Relaxed structures: CuPtSb

One point defect at a time was put into CuPtSb: Cu vacancy; Pt vacancy. The perfect cell has 24 atoms. Its lattice was held, and the atoms relaxed.

CuPtSb (F-43m), relaxed in r2SCAN (our DFT code):
{"group": "F-43m", "cell": {"a": 6.093}, "sites": [["Cu", "4d", 0.25, 0.25, 0.75], ["Pt", "4a", 0, 0, 0], ["Sb", "4c", 0.25, 0.25, 0.25]]}

CuPtSb (F-43m), relaxed in PBEsol (Quantum ESPRESSO):
{"group": "F-43m", "cell": {"a": 6.058}, "sites": [["Cu", "4d", 0.25, 0.25, 0.75], ["Pt", "4a", 0, 0, 0], ["Sb", "4c", 0.25, 0.25, 0.25]]}

CuPtSb (F-43m), relaxed in r2SCAN+SOC (our DFT code):
{"group": "F-43m", "cell": {"a": 6.088}, "sites": [["Cu", "4d", 0.25, 0.25, 0.75], ["Pt", "4a", 0, 0, 0], ["Sb", "4c", 0.25, 0.25, 0.25]]}

A neutral Cu vacancy in CuPtSb (F-43m), 24-atom cell, relaxed in r2SCAN (our DFT code):
{"group": "F-43m", "cell": {"a": 12.187}, "sites": [["Cu", "4c", 0.25, 0.25, 0.25], ["Cu", "24f", 0, 0, 0.2492], ["Pt", "16e", 0.1235, 0.1235, 0.6235], ["Pt", "16e", 0.1256, 0.1256, 0.1256], ["Sb", "4a", 0, 0, 0], ["Sb", "4b", 0, 0, 0.5], ["Sb", "24g", 0.0021, 0.25, 0.75]]}

A neutral Cu vacancy in CuPtSb (F-43m), 24-atom cell, relaxed in PBEsol (Quantum ESPRESSO):
{"group": "F-43m", "cell": {"a": 12.116}, "sites": [["Cu", "4c", 0.25, 0.25, 0.25], ["Cu", "24f", 0, 0, 0.2493], ["Pt", "16e", 0.1236, 0.1236, 0.6236], ["Pt", "16e", 0.1256, 0.1256, 0.1256], ["Sb", "4a", 0, 0, 0], ["Sb", "4b", 0, 0, 0.5], ["Sb", "24g", 0.002, 0.25, 0.75]]}

A neutral Cu vacancy in CuPtSb (F-43m), 24-atom cell, relaxed in r2SCAN+SOC (our DFT code):
{"group": "F-43m", "cell": {"a": 12.176}, "sites": [["Cu", "4c", 0.25, 0.25, 0.25], ["Cu", "24f", 0, 0, 0.2492], ["Pt", "16e", 0.1234, 0.1234, 0.6234], ["Pt", "16e", 0.1256, 0.1256, 0.1256], ["Sb", "4a", 0, 0, 0], ["Sb", "4b", 0, 0, 0.5], ["Sb", "24g", 0.0022, 0.25, 0.75]]}

A neutral Pt vacancy in CuPtSb (F-43m), 24-atom cell, relaxed in r2SCAN (our DFT code):
{"group": "F-43m", "cell": {"a": 12.187}, "sites": [["Cu", "16e", 0.1145, 0.1145, 0.1145], ["Cu", "16e", 0.126, 0.126, 0.626], ["Pt", "4b", 0, 0, 0.5], ["Pt", "24g", 0.0012, 0.25, 0.75], ["Sb", "16e", 0.1165, 0.1165, 0.8835], ["Sb", "16e", 0.1256, 0.1256, 0.3744]]}

A neutral Pt vacancy in CuPtSb (F-43m), 24-atom cell, relaxed in PBEsol (Quantum ESPRESSO):
{"group": "F-43m", "cell": {"a": 12.116}, "sites": [["Cu", "16e", 0.1165, 0.1165, 0.1165], ["Cu", "16e", 0.1257, 0.1257, 0.6257], ["Pt", "4b", 0, 0, 0.5], ["Pt", "24g", 0.0028, 0.25, 0.75], ["Sb", "16e", 0.1137, 0.1137, 0.8863], ["Sb", "16e", 0.1259, 0.1259, 0.3741]]}

A neutral Pt vacancy in CuPtSb (F-43m), 24-atom cell, relaxed in r2SCAN+SOC (our DFT code):
{"group": "F-43m", "cell": {"a": 12.176}, "sites": [["Cu", "16e", 0.1146, 0.1146, 0.1146], ["Cu", "16e", 0.1262, 0.1262, 0.6262], ["Pt", "4b", 0, 0, 0.5], ["Pt", "24g", 0.0007, 0.25, 0.75], ["Sb", "16e", 0.1174, 0.1174, 0.8826], ["Sb", "16e", 0.1255, 0.1255, 0.3745]]}
